Relaxed structures: Ag3In

In Ag3In, every In atom was replaced by Al or Sn. Each began in the structure of Ag3In, and the atoms and the lattice relaxed within its symmetry.

Ag3In (Pmm2), relaxed in r2SCAN (our DFT code):
{"group": "Pmm2", "cell": {"a": 3.182, "b": 4.753, "c": 4.884}, "sites": [["Ag", "1a", 0, 0, 0.9743], ["Ag", "1b", 0, 0.5, 0.3451], ["Ag", "1c", 0.5, 0, 0.4709], ["In", "1d", 0.5, 0.5, 0.847]]}

Ag3In (Pmm2), relaxed in PBEsol (our DFT code):
{"group": "Pmm2", "cell": {"a": 3.136, "b": 4.698, "c": 4.844}, "sites": [["Ag", "1a", 0, 0, 0.9759], ["Ag", "1b", 0, 0.5, 0.3442], ["Ag", "1c", 0.5, 0, 0.4719], ["In", "1d", 0.5, 0.5, 0.8454]]}

Ag3In (Pmm2), relaxed in optB88-vdW (VASP) (doubtful: it relaxed to a cell whose proportions differ from the given one's by over 8%):
{"group": "Pmm2", "cell": {"a": 3.017, "b": 4.807, "c": 5.223}, "sites": [["Ag", "1a", 0, 0, 0.0007], ["Ag", "1b", 0, 0.5, 0.3258], ["Ag", "1c", 0.5, 0, 0.4883], ["In", "1d", 0.5, 0.5, 0.8226]]}

Ag3In (Pmm2), relaxed in MS-B86bl (VASP):
{"group": "Pmm2", "cell": {"a": 3.197, "b": 4.729, "c": 4.85}, "sites": [["Ag", "1a", 0, 0, 0.9718], ["Ag", "1b", 0, 0.5, 0.347], ["Ag", "1c", 0.5, 0, 0.4694], ["In", "1d", 0.5, 0.5, 0.8492]]}

Ag3Al (Pmm2), relaxed in r2SCAN (our DFT code):
{"group": "Pmm2", "cell": {"a": 2.877, "b": 4.63, "c": 5.02}, "sites": [["Ag", "1a", 0, 0, 0.9886], ["Ag", "1b", 0, 0.5, 0.3241], ["Ag", "1c", 0.5, 0, 0.4998], ["Al", "1d", 0.5, 0.5, 0.8249]]}

Ag3Al (Pmm2), relaxed in PBEsol (our DFT code):
{"group": "Pmm2", "cell": {"a": 2.881, "b": 4.586, "c": 4.925}, "sites": [["Ag", "1a", 0, 0, 0.9871], ["Ag", "1b", 0, 0.5, 0.3265], ["Ag", "1c", 0.5, 0, 0.4966], ["Al", "1d", 0.5, 0.5, 0.8273]]}

Ag3Al (Pmm2), relaxed in optB88-vdW (VASP):
{"group": "Pmm2", "cell": {"a": 2.911, "b": 4.656, "c": 5.051}, "sites": [["Ag", "1a", 0, 0, 0.9885], ["Ag", "1b", 0, 0.5, 0.3247], ["Ag", "1c", 0.5, 0, 0.499], ["Al", "1d", 0.5, 0.5, 0.8252]]}

Ag3Al (Pmm2), relaxed in MS-B86bl (VASP):
{"group": "Pmm2", "cell": {"a": 2.911, "b": 4.617, "c": 4.944}, "sites": [["Ag", "1a", 0, 0, 0.9858], ["Ag", "1b", 0, 0.5, 0.3269], ["Ag", "1c", 0.5, 0, 0.4968], ["Al", "1d", 0.5, 0.5, 0.828]]}

Ag3Sn (Pmm2), relaxed in r2SCAN (our DFT code):
{"group": "Pmm2", "cell": {"a": 3.038, "b": 4.744, "c": 5.302}, "sites": [["Ag", "1a", 0, 0, 0.0086], ["Ag", "1b", 0, 0.5, 0.3225], ["Ag", "1c", 0.5, 0, 0.4883], ["Sn", "1d", 0.5, 0.5, 0.8181]]}

Ag3Sn (Pmm2), relaxed in PBEsol (our DFT code):
{"group": "Pmm2", "cell": {"a": 3.029, "b": 4.683, "c": 5.179}, "sites": [["Ag", "1a", 0, 0, 0.004], ["Ag", "1b", 0, 0.5, 0.3243], ["Ag", "1c", 0.5, 0, 0.4879], ["Sn", "1d", 0.5, 0.5, 0.8212]]}

Ag3Sn (Pmm2), relaxed in optB88-vdW (VASP):
{"group": "Pmm2", "cell": {"a": 3.069, "b": 4.75, "c": 5.365}, "sites": [["Ag", "1a", 0, 0, 0.0096], ["Ag", "1b", 0, 0.5, 0.3242], ["Ag", "1c", 0.5, 0, 0.4851], ["Sn", "1d", 0.5, 0.5, 0.8185]]}

Ag3Sn (Pmm2), relaxed in MS-B86bl (VASP) (doubtful: it relaxed to a cell whose proportions differ from the given one's by over 8%):
{"group": "Pmm2", "cell": {"a": 3.151, "b": 4.718, "c": 5.059}, "sites": [["Ag", "1a", 0, 0, 0.9957], ["Ag", "1b", 0, 0.5, 0.3276], ["Ag", "1c", 0.5, 0, 0.487], ["Sn", "1d", 0.5, 0.5, 0.8271]]}

Ag3Al (Pmm2), held on the lattice of Ag3In, relaxed in r2SCAN (our DFT code):
{"group": "Pmm2", "cell": {"a": 3.18, "b": 4.753, "c": 4.886}, "sites": [["Ag", "1a", 0, 0, 0.9678], ["Ag", "1b", 0, 0.5, 0.3412], ["Ag", "1c", 0.5, 0, 0.4793], ["Al", "1d", 0.5, 0.5, 0.8491]]}

Ag3Al (Pmm2), held on the lattice of Ag3In, relaxed in PBEsol (our DFT code):
{"group": "Pmm2", "cell": {"a": 3.136, "b": 4.698, "c": 4.844}, "sites": [["Ag", "1a", 0, 0, 0.9705], ["Ag", "1b", 0, 0.5, 0.3406], ["Ag", "1c", 0.5, 0, 0.4797], ["Al", "1d", 0.5, 0.5, 0.8467]]}

Ag3Al (Pmm2), held on the lattice of Ag3In, relaxed in optB88-vdW (VASP) (doubtful: it relaxed to a cell whose proportions differ from the given one's by over 8%):
{"group": "Pmm2", "cell": {"a": 3.018, "b": 4.806, "c": 5.222}, "sites": [["Ag", "1a", 0, 0, 0.9885], ["Ag", "1b", 0, 0.5, 0.3252], ["Ag", "1c", 0.5, 0, 0.4988], ["Al", "1d", 0.5, 0.5, 0.8249]]}

Ag3Al (Pmm2), held on the lattice of Ag3In, relaxed in MS-B86bl (VASP):
{"group": "Pmm2", "cell": {"a": 3.197, "b": 4.729, "c": 4.85}, "sites": [["Ag", "1a", 0, 0, 0.9661], ["Ag", "1b", 0, 0.5, 0.3439], ["Ag", "1c", 0.5, 0, 0.4768], ["Al", "1d", 0.5, 0.5, 0.8506]]}
